Relaxed structures: Al3GaO6

Biaxial strain was applied to Al3GaO6 in the (0001) plane. Positive strain is tensile. The atoms and the rest of the lattice relaxed, so that the only stress is the imposed one.

Al3GaO6 (R3), -1% biaxial strain in the (0001) plane, relaxed in PBEsol (VASP):
{"group": "R3", "cell": {"a": 4.784, "c": 13.196}, "sites": [["Al", "3a", 0, 0, 0.1515], ["Al", "3a", 0, 0, 0.6472], ["Al", "3a", 0, 0, 0.8515], ["Ga", "3a", 0, 0, 0.3577], ["O", "9b", 0.0042, 0.6908, 0.2472], ["O", "9b", 0.0154, 0.3077, 0.7501]]}

Al3GaO6 (R3), +1% biaxial strain in the (0001) plane, relaxed in PBEsol (VASP):
{"group": "R3", "cell": {"a": 4.881, "c": 13.047}, "sites": [["Al", "3a", 0, 0, 0.1505], ["Al", "3a", 0, 0, 0.6461], ["Al", "3a", 0, 0, 0.8526], ["Ga", "3a", 0, 0, 0.3591], ["O", "9b", 0.0042, 0.6918, 0.2472], ["O", "9b", 0.0145, 0.3062, 0.75]]}

Al3GaO6 (R3), +2% biaxial strain in the (0001) plane, relaxed in PBEsol (VASP):
{"group": "R3", "cell": {"a": 4.929, "c": 12.976}, "sites": [["Al", "3a", 0, 0, 0.1469], ["Al", "3a", 0, 0, 0.3544], ["Al", "3a", 0, 0, 0.8499], ["Ga", "3a", 0, 0, 0.6402], ["O", "9b", 0.0256, 0.6709, 0.4195], ["O", "9b", 0.0419, 0.3611, 0.9167]]}

Al3GaO6 (R3), +2% biaxial strain in the (0001) plane, other dimensions held, relaxed in PBEsol (VASP):
{"group": "R3", "cell": {"a": 4.929, "c": 13.121}, "sites": [["Al", "3a", 0, 0, 0.1473], ["Al", "3a", 0, 0, 0.3541], ["Al", "3a", 0, 0, 0.8496], ["Ga", "3a", 0, 0, 0.6407], ["O", "9b", 0.0254, 0.6707, 0.4195], ["O", "9b", 0.0416, 0.361, 0.9166]]}
